Relaxed structures: Nd3PbN

In Nd3PbN, every Pb atom was replaced by Si, Sr or In. Each began in the structure of Nd3PbN, and the atoms and the lattice relaxed within its symmetry.

Nd3PbN (Pm-3m), spin-polarized, relaxed in PBEsol (VASP):
{"group": "Pm-3m", "cell": {"a": 4.897}, "sites": [["N", "1b", 0.5, 0.5, 0.5], ["Nd", "3c", 0, 0.5, 0.5], ["Pb", "1a", 0, 0, 0]]}

Nd3PbN (Pm-3m), spin-polarized, relaxed in LDA+U (our DFT code):
{"group": "Pm-3m", "cell": {"a": 4.9}, "sites": [["N", "1b", 0.5, 0.5, 0.5], ["Nd", "3c", 0, 0.5, 0.5], ["Pb", "1a", 0, 0, 0]]}

Nd3PbN (Pm-3m), spin-polarized, relaxed in r2SCAN (our DFT code):
{"group": "Pm-3m", "cell": {"a": 5.068}, "sites": [["N", "1b", 0.5, 0.5, 0.5], ["Nd", "3c", 0, 0.5, 0.5], ["Pb", "1a", 0, 0, 0]]}

Nd3PbN (Pm-3m), spin-polarized, relaxed in HSE06 (our DFT code) (doubtful: the cells may be in different spin or electronic states, so their differences needn't come from the stated change):
{"group": "Pm-3m", "cell": {"a": 5.117}, "sites": [["N", "1b", 0.5, 0.5, 0.5], ["Nd", "3c", 0, 0.5, 0.5], ["Pb", "1a", 0, 0, 0]]}

Nd3PbN (Pm-3m), spin-polarized, relaxed in HISS (our DFT code) (doubtful: the cells may be in different spin or electronic states, so their differences needn't come from the stated change):
{"group": "Pm-3m", "cell": {"a": 5.153}, "sites": [["N", "1b", 0.5, 0.5, 0.5], ["Nd", "3c", 0, 0.5, 0.5], ["Pb", "1a", 0, 0, 0]]}

Nd3SiN (Pm-3m), spin-polarized, unstable to distortion according to a learned potential, relaxed in LDA+U (our DFT code):
{"group": "Pm-3m", "cell": {"a": 4.792}, "sites": [["N", "1b", 0.5, 0.5, 0.5], ["Nd", "3c", 0, 0.5, 0.5], ["Si", "1a", 0, 0, 0]]}

Nd3SiN (Pm-3m), spin-polarized, unstable to distortion according to a learned potential, relaxed in HISS (our DFT code) (doubtful: the cells may be in different spin or electronic states, so their differences needn't come from the stated change):
{"group": "Pm-3m", "cell": {"a": 4.86}, "sites": [["N", "1b", 0.5, 0.5, 0.5], ["Nd", "3c", 0, 0.5, 0.5], ["Si", "1a", 0, 0, 0]]}

Nd3SrN (Pm-3m), spin-polarized, relaxed in LDA+U (our DFT code):
{"group": "Pm-3m", "cell": {"a": 5.074}, "sites": [["N", "1b", 0.5, 0.5, 0.5], ["Nd", "3c", 0, 0.5, 0.5], ["Sr", "1a", 0, 0, 0]]}

Nd3SrN (Pm-3m), spin-polarized, relaxed in HSE06 (our DFT code) (doubtful: the cells may be in different spin or electronic states, so their differences needn't come from the stated change):
{"group": "Pm-3m", "cell": {"a": 5.229}, "sites": [["N", "1b", 0.5, 0.5, 0.5], ["Nd", "3c", 0, 0.5, 0.5], ["Sr", "1a", 0, 0, 0]]}

Nd3SrN (Pm-3m), spin-polarized, relaxed in HISS (our DFT code) (doubtful: the cells may be in different spin or electronic states, so their differences needn't come from the stated change):
{"group": "Pm-3m", "cell": {"a": 5.255}, "sites": [["N", "1b", 0.5, 0.5, 0.5], ["Nd", "3c", 0, 0.5, 0.5], ["Sr", "1a", 0, 0, 0]]}

Nd3InN (Pm-3m), spin-polarized, relaxed in PBEsol (VASP):
{"group": "Pm-3m", "cell": {"a": 4.883}, "sites": [["In", "1a", 0, 0, 0], ["N", "1b", 0.5, 0.5, 0.5], ["Nd", "3c", 0, 0.5, 0.5]]}

Nd3InN (Pm-3m), spin-polarized, relaxed in LDA+U (our DFT code):
{"group": "Pm-3m", "cell": {"a": 4.898}, "sites": [["In", "1a", 0, 0, 0], ["N", "1b", 0.5, 0.5, 0.5], ["Nd", "3c", 0, 0.5, 0.5]]}

Nd3InN (Pm-3m), spin-polarized, relaxed in r2SCAN (our DFT code):
{"group": "Pm-3m", "cell": {"a": 5.067}, "sites": [["In", "1a", 0, 0, 0], ["N", "1b", 0.5, 0.5, 0.5], ["Nd", "3c", 0, 0.5, 0.5]]}

Nd3InN (Pm-3m), spin-polarized, relaxed in HSE06 (our DFT code) (doubtful: the cells may be in different spin or electronic states, so their differences needn't come from the stated change):
{"group": "Pm-3m", "cell": {"a": 5.121}, "sites": [["In", "1a", 0, 0, 0], ["N", "1b", 0.5, 0.5, 0.5], ["Nd", "3c", 0, 0.5, 0.5]]}
